Relaxed structures: LaNiO3

The amount of V in LaNiO3 was varied, by putting it in place of one Ni atom in cells of 40 and 20 atoms. In each cell the atoms and the lattice relaxed.

V substituting for Ni in LaNiO3 (R-3c), 12.5% V, spin-polarized, relaxed in r2SCAN:
{"group": "R-3", "cell": {"a": 10.982, "c": 13.147}, "sites": [["La", "6c", 0, 0, 0.2552], ["La", "18f", 0.0049, 0.5016, 0.2482], ["Ni", "3b", 0, 0, 0.5], ["Ni", "9d", 0, 0.5, 0.5], ["Ni", "9e", 0, 0.5, 0], ["O", "18f", 0.001, 0.2798, 0.2513], ["O", "18f", 0.0024, 0.7805, 0.2498], ["O", "18f", 0.0506, 0.8921, 0.9192], ["O", "18f", 0.0558, 0.1657, 0.4176], ["V", "3a", 0, 0, 0]]}

V substituting for Ni in LaNiO3 (R-3c), 12.5% V, spin-polarized, relaxed in PBEsol (doubtful):
{"group": "R-3", "cell": {"a": 10.86, "c": 13.009}, "sites": [["La", "6c", 0, 0, 0.2546], ["La", "18f", 0.0078, 0.5037, 0.2487], ["Ni", "3b", 0, 0, 0.5], ["Ni", "9d", 0, 0.5, 0.5], ["Ni", "9e", 0, 0.5, 0], ["O", "18f", 0.0028, 0.7244, 0.7463], ["O", "18f", 0.003, 0.7785, 0.2478], ["O", "18f", 0.0507, 0.8901, 0.9179], ["O", "18f", 0.0645, 0.1675, 0.4173], ["V", "3a", 0, 0, 0]]}

V substituting for Ni in LaNiO3 (R-3c), 12.5% V, spin-polarized, relaxed in HSE06:
{"group": "R-3", "cell": {"a": 11.002, "c": 13.123}, "sites": [["La", "6c", 0, 0, 0.2568], ["La", "18f", 0.0023, 0.4985, 0.2471], ["Ni", "3b", 0, 0, 0.5], ["Ni", "9d", 0, 0.5, 0.5], ["Ni", "9e", 0, 0.5, 0], ["O", "18f", 0.0064, 0.2836, 0.2528], ["O", "18f", 0.0085, 0.7846, 0.2506], ["O", "18f", 0.0446, 0.1567, 0.42], ["O", "18f", 0.0499, 0.8928, 0.9199], ["V", "3a", 0, 0, 0]]}

V substituting for Ni in LaNiO3 (R-3c), 25% V, spin-polarized, relaxed in r2SCAN:
{"group": "R-3", "cell": {"a": 5.521, "c": 26.473}, "sites": [["La", "6c", 0, 0, 0.1297], ["La", "6c", 0, 0, 0.3807], ["Ni", "3b", 0, 0, 0.5], ["Ni", "6c", 0, 0, 0.2514], ["O", "18f", 0.0038, 0.4377, 0.124], ["O", "18f", 0.0156, 0.4501, 0.6267], ["V", "3a", 0, 0, 0]]}

V substituting for Ni in LaNiO3 (R-3c), 25% V, spin-polarized, relaxed in PBEsol (doubtful):
{"group": "R-3", "cell": {"a": 5.471, "c": 26.106}, "sites": [["La", "6c", 0, 0, 0.1293], ["La", "6c", 0, 0, 0.38], ["Ni", "3b", 0, 0, 0.5], ["Ni", "6c", 0, 0, 0.2513], ["O", "18f", 0.0042, 0.4423, 0.1246], ["O", "18f", 0.0133, 0.4486, 0.6261], ["V", "3a", 0, 0, 0]]}
